Relaxed structures: WCo5Al4

Films of WCo5Al4 with (110) faces were cut to different thicknesses. Each has the bulk's composition, and bare surfaces. The in-plane lattice was held at the bulk's, and all atoms relaxed.

WCo5Al4 (P4/mmm), relaxed in PBEsol:
{"group": "P4/mmm", "cell": {"a": 2.767, "c": 15.007}, "sites": [["Al", "2g", 0, 0, 0.2121], ["Al", "2g", 0, 0, 0.4042], ["Co", "1d", 0.5, 0.5, 0.5], ["Co", "2h", 0.5, 0.5, 0.1155], ["Co", "2h", 0.5, 0.5, 0.3091], ["W", "1a", 0, 0, 0]]}

The (110) surface of WCo5Al4 (P4/mmm), 3.9 Å film, spin-polarized, relaxed in r2SCAN:
20
Lattice="15.0285 0 0 0 3.9148 0 0 0 14.9566" pbc="T T F"
W 0 1.957 6.345
Al 2.789 1.957 6.286
Al 12.24 1.957 6.286
Al 5.914 1.957 6.435
Al 9.114 1.957 6.435
Co 1.358 0 6.6
Co 4.32 0 6.611
Co 7.514 0 6.583
Co 10.708 0 6.611
Co 13.671 0 6.6
Co 4.32 1.957 8.345
Co 10.708 1.957 8.345
Co 1.358 1.957 8.357
Co 7.514 1.957 8.373
Co 13.671 1.957 8.357
Al 5.914 0 8.522
Al 9.114 0 8.522
W 0 0 8.612
Al 2.789 0 8.671
Al 12.24 0 8.671

The (110) surface of WCo5Al4 (P4/mmm), 3.9 Å film, spin-polarized, relaxed in PBEsol:
20
Lattice="15.0073 0 0 0 3.913 0 0 0 14.9566" pbc="T T F"
Al 2.818 1.957 6.2
Al 12.189 1.957 6.2
W 0 1.957 6.361
Al 5.798 1.957 6.453
Al 9.21 1.957 6.453
Co 1.379 0 6.609
Co 13.628 0 6.609
Co 4.202 0 6.676
Co 10.805 0 6.676
Co 7.504 0 6.756
Co 7.504 1.957 8.201
Co 1.379 1.957 8.347
Co 4.202 1.957 8.281
Co 10.805 1.957 8.281
Co 13.628 1.957 8.347
Al 5.798 0 8.503
Al 9.21 0 8.503
W 0 0 8.595
Al 2.818 0 8.756
Al 12.189 0 8.756

The (110) surface of WCo5Al4 (P4/mmm), 5.9 Å film, relaxed in r2SCAN:
30
Lattice="15.0285 0 0 0 3.9148 0 0 0 16.9132" pbc="T T F"
Al 3.096 1.957 6.348
Al 11.932 1.957 6.348
Al 6.043 1.957 6.413
Al 8.985 1.957 6.413
Co 4.597 0 6.533
Co 7.514 0 6.547
Co 10.431 0 6.533
Co 1.647 0 6.617
Co 13.381 0 6.617
W 0 1.957 6.595
W 0 0 8.457
Al 3.182 0 8.457
Al 6.05 0 8.457
Al 8.978 0 8.457
Al 11.847 0 8.457
Co 1.705 1.957 8.457
Co 4.588 1.957 8.457
Co 7.514 1.957 8.457
Co 10.44 1.957 8.457
Co 13.323 1.957 8.457
Co 1.647 0 10.296
Co 13.381 0 10.296
W 0 1.957 10.318
Co 4.597 0 10.381
Co 7.514 0 10.366
Co 10.431 0 10.381
Al 6.043 1.957 10.5
Al 8.985 1.957 10.5
Al 3.096 1.957 10.565
Al 11.932 1.957 10.565

The (110) surface of WCo5Al4 (P4/mmm), 5.9 Å film, relaxed in PBEsol:
30
Lattice="15.0073 0 0 0 3.913 0 0 0 16.9132" pbc="T T F"
Al 3.091 1.957 6.338
Al 11.916 1.957 6.338
Al 6.035 1.957 6.403
Al 8.973 1.957 6.403
Co 4.584 0 6.538
Co 10.423 0 6.538
Co 1.631 0 6.615
Co 7.504 0 6.557
Co 13.376 0 6.615
W 0 1.957 6.602
W 0 0 8.457
Al 3.169 0 8.457
Al 6.037 0 8.457
Al 8.97 0 8.457
Al 11.839 0 8.457
Co 1.69 1.957 8.457
Co 4.57 1.957 8.457
Co 7.504 1.957 8.457
Co 10.438 1.957 8.457
Co 13.317 1.957 8.457
Co 1.631 0 10.298
Co 13.376 0 10.298
W 0 1.957 10.311
Co 4.584 0 10.375
Co 7.504 0 10.357
Co 10.423 0 10.375
Al 6.035 1.957 10.511
Al 8.973 1.957 10.511
Al 3.091 1.957 10.575
Al 11.916 1.957 10.575

The (110) surface of WCo5Al4 (P4/mmm), 7.8 Å film, relaxed in r2SCAN:
40
Lattice="15.0285 0 0 0 3.9148 0 0 0 18.8699" pbc="T T F"
Al 3.104 1.957 6.333
Al 11.925 1.957 6.333
Al 6.063 1.957 6.365
Al 8.966 1.957 6.365
Co 4.614 0 6.499
Co 7.514 0 6.513
Co 10.414 0 6.499
Co 1.629 0 6.638
Co 13.4 0 6.638
W 0 1.957 6.727
Al 3.227 0 8.423
Al 6.074 0 8.429
Al 8.955 0 8.429
Al 11.801 0 8.423
Co 4.64 1.957 8.438
Co 7.514 1.957 8.447
Co 10.389 1.957 8.438
W 0 0 8.545
Co 1.778 1.957 8.471
Co 13.251 1.957 8.471
W 0 1.957 10.325
Co 1.778 0 10.399
Co 4.64 0 10.432
Co 7.514 0 10.423
Co 10.389 0 10.432
Co 13.251 0 10.399
Al 3.227 1.957 10.447
Al 6.074 1.957 10.441
Al 8.955 1.957 10.441
Al 11.801 1.957 10.447
W 0 0 12.143
Co 1.629 1.957 12.232
Co 13.4 1.957 12.232
Co 4.614 1.957 12.371
Co 7.514 1.957 12.356
Co 10.414 1.957 12.371
Al 3.104 0 12.536
Al 6.063 0 12.505
Al 8.966 0 12.505
Al 11.925 0 12.536

The (110) surface of WCo5Al4 (P4/mmm), 7.8 Å film, relaxed in PBEsol:
40
Lattice="15.0073 0 0 0 3.913 0 0 0 18.8699" pbc="T T F"
Al 3.095 1.957 6.319
Al 6.051 1.957 6.35
Al 8.956 1.957 6.35
Al 11.912 1.957 6.319
Co 4.6 0 6.508
Co 7.504 0 6.524
Co 10.407 0 6.508
Co 1.596 0 6.632
Co 13.411 0 6.632
W 0 1.957 6.718
Al 3.21 0 8.425
Al 6.06 0 8.437
Al 8.947 0 8.437
Al 11.797 0 8.425
Co 4.62 1.957 8.435
Co 7.504 1.957 8.444
Co 10.388 1.957 8.435
Co 1.755 1.957 8.463
Co 13.253 1.957 8.463
W 0 0 8.551
W 0 1.957 10.318
Co 1.755 0 10.407
Co 4.62 0 10.435
Co 7.504 0 10.426
Co 10.388 0 10.435
Co 13.253 0 10.407
Al 3.21 1.957 10.445
Al 6.06 1.957 10.433
Al 8.947 1.957 10.433
Al 11.797 1.957 10.445
W 0 0 12.152
Co 1.596 1.957 12.238
Co 13.411 1.957 12.238
Co 7.504 1.957 12.346
Co 4.6 1.957 12.362
Co 10.407 1.957 12.362
Al 6.051 0 12.52
Al 8.956 0 12.52
Al 3.095 0 12.551
Al 11.912 0 12.551
